Relaxed structures: Sc3InN

In Sc3InN, every N atom was replaced by B or C. Each began in the structure of Sc3InN, and the atoms and the lattice relaxed within its symmetry.

Sc3InN (Pm-3m), relaxed in PBEsol (VASP):
{"group": "Pm-3m", "cell": {"a": 4.42}, "sites": [["In", "1a", 0, 0, 0], ["N", "1b", 0.5, 0.5, 0.5], ["Sc", "3c", 0, 0.5, 0.5]]}

Sc3InB (Pm-3m), relaxed in PBEsol (VASP):
{"group": "Pm-3m", "cell": {"a": 4.638}, "sites": [["B", "1b", 0.5, 0.5, 0.5], ["In", "1a", 0, 0, 0], ["Sc", "3c", 0, 0.5, 0.5]]}

Sc3InC (Pm-3m), relaxed in PBEsol (VASP):
{"group": "Pm-3m", "cell": {"a": 4.506}, "sites": [["C", "1b", 0.5, 0.5, 0.5], ["In", "1a", 0, 0, 0], ["Sc", "3c", 0, 0.5, 0.5]]}

Sc3InB (Pm-3m), held on the lattice of Sc3InN, relaxed in PBEsol (VASP):
{"group": "Pm-3m", "cell": {"a": 4.42}, "sites": [["B", "1b", 0.5, 0.5, 0.5], ["In", "1a", 0, 0, 0], ["Sc", "3c", 0, 0.5, 0.5]]}
